Crystal record: Pb2Sn2S3Se3 (C2/m)

The starting structure is that of Bi2Se3 (R-3m), with half of the Se replaced by S and Bi replaced by equal parts of Pb and Sn in one ordered arrangement.

We optimised the atoms and lattice with plane-wave PBE+D3(BJ) in Quantum ESPRESSO, keeping the symmetry.

Computing times, on virtual CPUs of a shared server
Method | k-points | One run
PBE+D3(BJ) (Quantum ESPRESSO) | 8×5×8 | 4.8 min on 16 CPUs
One run is the wall time to compute the 10-atom cell from scratch, at fixed geometry with those k-points, plus any analysis of its bands, orbitals and charges, which differs between methods.

The density of states is a broadened average over interpolated bands, and can be 20% or more from the value at the Fermi level itself. The formation energy's elemental references include the S8 molecule.

The crystal is monoclinic (C2/m). Its primitive cell in POSCAR format:
Pb2Sn2S3Se3
1.0
0 4.006 0
-0.7059 0 6.983
8.8956 -2.003 0.0851
S Se Sn Pb
3 3 2 2
Direct
0 0 0
0.1791 0.4122 0.3582
0.8209 0.5878 0.6418
0.3125 0.1378 0.625
0.5 0.5 0
0.6875 0.8622 0.375
0.8996 0.3026 0.7992
0.1004 0.6974 0.2008
0.6045 0.1981 0.209
0.3955 0.8019 0.791

Property | PBE+D3(BJ)
Formation energy (eV/atom) | −0.393
Volume per atom (Å³) | 24.91
Density of states at E_F (states/eV per atom) | 0.45

It has no band gap in PBE+D3(BJ), and the states at the Fermi level are mainly S p and Se p.